Computed properties of TaRh2Zn (I4/mmm)

The starting structure is a calculated one from the Open Quantum Materials Database.

The geometry is from r2SCAN (our DFT code, 500 eV cutoff) under symmetry constraints. Values from PBEsol (our DFT code) follow a separate relaxation.

Computing times, on virtual CPUs of a shared AMD EPYC server
Method | k-points | One run
r2SCAN (our DFT code) | 12×12×12 | 49 s on 1 CPU
PBEsol (our DFT code) | 12×12×12 | 25 s on 1 CPU
M11-L (VASP) | 12×12×12 | not given
revTPSS (VASP) | 12×12×12 | not given
HSE06 (our DFT code) | 10×10×10 | 48 s on 6 CPUs
PBEsol+DMFT (w2dynamics) | 16×16×16 | not given
One run is the wall time to compute the 4-atom cell from scratch, at fixed geometry with those k-points, plus any analysis of its bands, orbitals and charges, which differs between methods. DMFT's k-points and times are for primitive cells, which can have fewer atoms, and one run covers its bands and all the iterations of its loop.

The plasma energy is the unscreened one, from the bands' slopes on the Fermi surface, which was sampled on a fine grid of its own, and not on the k-mesh. It is not the plasmon's energy, which is shifted by transitions between bands. Among metals that have been measured, Drude fits to optical data mostly come within 10% of such values for simple and noble metals. They are up to about 40% lower for transition metals and their compounds, and lower still for strongly correlated ones. The mean over directions is a root mean square, and can be far from the value in any one direction: here the values in the basal plane and along c differ by a factor of up to 3.2. Spin-orbit coupling can matter with Ta: in tests on metals with 5d elements, it lowered the plasma energy by 5% typically and 17% at most. The resistivity is only the part that phonons cause in a perfect, ordered crystal, by the Boltzmann equation with harmonic phonons and no thermal expansion. In tests, half of 74 compounds measured 1.1 to 2 times r2SCAN's value, or 1.2 to 2.1 times PBEsol's, in part from their defects. A quarter measured more, carbides often several times as much, and a few about a third less than was computed. Spin-orbit coupling is left out, and can matter with Ta: in tests with Ta, W, Re, Ir and Pt, leaving it out put the resistivity 4 to 36% low. The mean over directions is the inverse of the mean conductivity, and is near a polycrystal's value.

The crystal is tetragonal (I4/mmm). Its primitive cell in fractional coordinates:
a, b, c = 4.512, 4.512, 4.512 Å; α, β, γ = 126.01°, 126.01°, 79.87°
Zn 0.5 0.5 0
Rh 0.75 0.25 0.5
Rh 0.25 0.75 0.5
Ta 0 0 0

Property | Method and value
Formation energy (eV/atom) | r2SCAN gives −0.650, PBEsol gives −0.589
Volume per atom (Å³) | r2SCAN gives 14.51, PBEsol gives 14.31
Resistivity from phonons at 300 K (mean over directions), in μΩ cm | r2SCAN gives 13.8, PBEsol gives 12.1
Drude plasma energy (mean over directions), in eV | r2SCAN gives 4.97, PBEsol gives 4.99

It has no band gap in r2SCAN, and the states at the Fermi level are mainly Rh d and Ta d. It has none in HSE06 either. Dynamical mean-field theory (PBEsol+DMFT in w2dynamics; U = 4.5 eV and J = 0.67 eV on Rh d) describes the paramagnet at 600 K. Such results depend on U and J. The paramagnet is a Fermi liquid. It has a mass enhancement of 1.0 and no large unscreened d moment.

At 0 K, r2SCAN finds no imaginary vibration in a supercell of 500 atoms.